Crystal record: Rb2Pb2H5Br (P4/mmm)

This crystal was modelled from Cs2Pb2Cl5Br (P4/mmm; itself made from CsPbI2Br by substitution) by replacing Cs by Rb, then replacing Cl by H.

How was it computed?
The geometry is from r2SCAN (VASP, 520 eV cutoff) under symmetry constraints. Values from PBE (VASP) and the machine-learned potential PET-MAD-S 1.6 follow a separate relaxation.

Computing times, on virtual CPUs of a shared server
Method | k-points | One run
r2SCAN (VASP) | 6×6×3 | not given
r2SCAN (GPAW) | 6×6×3 | 7.9 min on 8 CPUs
PBE (VASP) | 6×6×3 | not given
SCAN (GPAW) | 6×6×3 | 4.8 min on 2 CPUs
PET-MAD-S 1.6 | n/a | under 1 s on 1 CPU
One run is the wall time to compute the 10-atom cell from scratch, at fixed geometry with those k-points, plus any analysis of its bands, orbitals and charges, which differs between methods.

An atom moved by 0.8 Å as the cell relaxed, so its bonds may not be those that it was built with. A machine-learned potential finds that this structure, once disturbed, distorts and gains at least 73 meV per atom. The formation energy's elemental references include the Br2 molecule.

What does the calculation predict?
Formation energy (eV/atom): r2SCAN gives −0.232, PBE gives −0.156, PET-MAD-S 1.6 gives −0.210
Volume per atom (Å³): r2SCAN gives 23.80, PBE gives 24.61, PET-MAD-S 1.6 gives 23.62
Highest TO phonon at Γ (cm⁻¹): PET-MAD-S 1.6 gives 1237

It has no band gap in r2SCAN.

What is known of its stability?
At 0 K, local-orbital PBEsol+D3 in the program SIESTA finds it unstable, with imaginary vibration at the zone centre (down to 1033i cm⁻¹).

Where are the atoms?
The crystal is tetragonal (P4/mmm). Its primitive cell in extended XYZ format, in Å:
10
Lattice="4.6586 0 0 0 4.6586 0 0 0 10.9663" pbc="T T T"
H 0 0 0
H 0 2.329 9.093
H 2.329 0 9.093
H 0 2.329 1.873
H 2.329 0 1.873
Br 0 0 5.483
Rb 2.329 2.329 0
Rb 2.329 2.329 5.483
Pb 0 0 8.87
Pb 0 0 2.096